Relaxed structures: PuAl2

In PuAl2, one Pu atom in 16 was replaced by La or Hf. All runs used one cell of 48 atoms, in which the atoms and the lattice relaxed.

PuAl2 (Fd-3m), spin-polarized, relaxed in PBEsol (our DFT code):
{"group": "Fd-3m", "origin": 2, "cell": {"a": 7.66}, "sites": [["Al", "16c", 0, 0, 0], ["Pu", "8b", 0.125, 0.125, 0.625]]}

PuAl2 (Fd-3m), spin-polarized, relaxed in GAM (VASP):
{"group": "Fd-3m", "origin": 2, "cell": {"a": 7.783}, "sites": [["Al", "16c", 0, 0, 0], ["Pu", "8b", 0.125, 0.125, 0.625]]}

PuAl2 (Fd-3m), spin-polarized, relaxed in PBEsol+D3(BJ)-ATM (our DFT code):
{"group": "Fd-3m", "origin": 2, "cell": {"a": 7.523}, "sites": [["Al", "16c", 0, 0, 0], ["Pu", "8b", 0.125, 0.125, 0.625]]}

PuAl2 (Fd-3m), spin-polarized, relaxed in r2SCAN (our DFT code):
{"group": "Fd-3m", "origin": 2, "cell": {"a": 7.772}, "sites": [["Al", "16c", 0, 0, 0], ["Pu", "8b", 0.125, 0.125, 0.625]]}

PuAl2 (Fd-3m), spin-polarized, relaxed in HSE06 (our DFT code):
{"group": "Fd-3m", "origin": 2, "cell": {"a": 7.784}, "sites": [["Al", "16c", 0, 0, 0], ["Pu", "8b", 0.125, 0.125, 0.625]]}

La substituting for Pu in PuAl2 (Fd-3m), 1 in 16, spin-polarized, relaxed in PBEsol (our DFT code):
{"group": "F-43m", "cell": {"a": 15.38}, "sites": [["Al", "16e", 0.0623, 0.0623, 0.5623], ["Al", "16e", 0.0625, 0.0625, 0.0625], ["Al", "48h", 0.0605, 0.1868, 0.6868], ["Al", "48h", 0.0625, 0.1874, 0.1874], ["La", "4d", 0.25, 0.25, 0.75], ["Pu", "4c", 0.25, 0.25, 0.25], ["Pu", "16e", 0.1227, 0.1227, 0.8773], ["Pu", "16e", 0.1249, 0.1249, 0.3751], ["Pu", "24f", 0, 0, 0.2496]]}

La substituting for Pu in PuAl2 (Fd-3m), 1 in 16, spin-polarized, relaxed in GAM (VASP):
{"group": "F-43m", "cell": {"a": 15.595}, "sites": [["Al", "16e", 0.0624, 0.0624, 0.5624], ["Al", "16e", 0.0624, 0.0624, 0.0624], ["Al", "48h", 0.0615, 0.1872, 0.6872], ["Al", "48h", 0.0626, 0.1874, 0.1874], ["La", "4d", 0.25, 0.25, 0.75], ["Pu", "4c", 0.25, 0.25, 0.25], ["Pu", "16e", 0.1244, 0.1244, 0.8757], ["Pu", "16e", 0.1251, 0.1251, 0.3749], ["Pu", "24f", 0, 0, 0.25]]}

La substituting for Pu in PuAl2 (Fd-3m), 1 in 16, spin-polarized, relaxed in PBEsol+D3(BJ)-ATM (our DFT code):
{"group": "F-43m", "cell": {"a": 15.11}, "sites": [["Al", "16e", 0.0623, 0.0623, 0.5623], ["Al", "16e", 0.0625, 0.0625, 0.0625], ["Al", "48h", 0.0605, 0.1868, 0.6868], ["Al", "48h", 0.0625, 0.1874, 0.1874], ["La", "4d", 0.25, 0.25, 0.75], ["Pu", "4c", 0.25, 0.25, 0.25], ["Pu", "16e", 0.1228, 0.1228, 0.8772], ["Pu", "16e", 0.125, 0.125, 0.375], ["Pu", "24f", 0, 0, 0.2496]]}

Hf substituting for Pu in PuAl2 (Fd-3m), 1 in 16, spin-polarized, relaxed in PBEsol (our DFT code):
{"group": "F-43m", "cell": {"a": 15.289}, "sites": [["Al", "16e", 0.0626, 0.0626, 0.0626], ["Al", "16e", 0.0632, 0.0632, 0.5632], ["Al", "48h", 0.062, 0.1876, 0.1876], ["Al", "48h", 0.0649, 0.1888, 0.6888], ["Hf", "4d", 0.25, 0.25, 0.75], ["Pu", "4c", 0.25, 0.25, 0.25], ["Pu", "16e", 0.1227, 0.1227, 0.8773], ["Pu", "16e", 0.1245, 0.1245, 0.3755], ["Pu", "24f", 0, 0, 0.2506]]}

Hf substituting for Pu in PuAl2 (Fd-3m), 1 in 16, spin-polarized, relaxed in GAM (VASP):
{"group": "F-43m", "cell": {"a": 15.52}, "sites": [["Al", "16e", 0.0625, 0.0625, 0.0625], ["Al", "16e", 0.0632, 0.0632, 0.5632], ["Al", "48h", 0.0622, 0.1877, 0.1877], ["Al", "48h", 0.0656, 0.1891, 0.6891], ["Hf", "4d", 0.25, 0.25, 0.75], ["Pu", "4c", 0.25, 0.25, 0.25], ["Pu", "16e", 0.1237, 0.1237, 0.8763], ["Pu", "16e", 0.1247, 0.1247, 0.3753], ["Pu", "24f", 0, 0, 0.2504]]}

Hf substituting for Pu in PuAl2 (Fd-3m), 1 in 16, spin-polarized, relaxed in PBEsol+D3(BJ)-ATM (our DFT code):
{"group": "F-43m", "cell": {"a": 15.026}, "sites": [["Al", "16e", 0.0626, 0.0626, 0.0626], ["Al", "16e", 0.0632, 0.0632, 0.5632], ["Al", "48h", 0.0621, 0.1877, 0.1877], ["Al", "48h", 0.0647, 0.1887, 0.6887], ["Hf", "4d", 0.25, 0.25, 0.75], ["Pu", "4c", 0.25, 0.25, 0.25], ["Pu", "16e", 0.1224, 0.1224, 0.8776], ["Pu", "16e", 0.1245, 0.1245, 0.3755], ["Pu", "24f", 0, 0, 0.2505]]}
